Relaxed structures: Zn2STe

One point defect at a time was put into Zn2STe: Zn-on-Te antisite; S interstitial. The perfect cell has 28 atoms. Its lattice was held, and the atoms relaxed.

A neutral Zn-on-Te antisite in Zn2STe (R3m), 28-atom cell, relaxed in PBE (VASP):
{"group": "R3", "cell": {"a": 10.901, "c": 20.188}, "sites": [["S", "3a", 0, 0, 0.4809], ["S", "9b", 0.0503, 0.8038, 0.1539], ["S", "9b", 0.1432, 0.4296, 0.476], ["Te", "9b", 0.0654, 0.8141, 0.649], ["Te", "9b", 0.1433, 0.4132, 0.9829], ["Zn", "3a", 0, 0, 0.0019], ["Zn", "3a", 0, 0, 0.1171], ["Zn", "3a", 0, 0, 0.5979], ["Zn", "9b", 0.0474, 0.8045, 0.7811], ["Zn", "9b", 0.0618, 0.814, 0.2691], ["Zn", "9b", 0.1465, 0.4262, 0.116], ["Zn", "9b", 0.1669, 0.4621, 0.5894]]}

A neutral S interstitial in Zn2STe (R3m), 28-atom cell, relaxed in PBE (VASP):
29
Lattice="-2.0601 5.947 -6.7294 -6.1803 1.1894 6.7294 4.1202 4.7576 6.7294" pbc="T T T"
S -2.062 5.815 -4.915
Te -2.053 7.092 -2.573
Zn -2.051 4.988 -1.198
S -4.272 4.363 -0.839
S 0.168 4.382 -0.819
S -2.061 8.888 -0.69
Zn -1.942 1.049 1.314
Zn -6.291 8.173 1.321
Zn 2.033 8.306 1.356
Zn -4.154 4.571 1.491
Zn 0.094 4.64 1.515
Zn -2.161 8.292 1.56
Te -2.032 3.451 2.426
Te -4.232 7.002 2.425
Te -0.023 7.079 2.408
Zn -6.078 3.318 5.124
Zn -2.128 3.603 5.103
Zn 2.159 3.596 5.115
Zn -0.086 6.883 5.067
Zn -4.2 7.071 5.078
Zn -2.01 10.567 5.105
S -4.033 2.221 5.723
S 2.081 5.923 5.709
S -4.121 9.409 5.74
S -2.167 5.908 5.767
Zn -2.033 5.888 8.113
Te -4.022 4.602 9.175
Te 0.082 4.758 9.212
Te -2.15 8.25 9.216
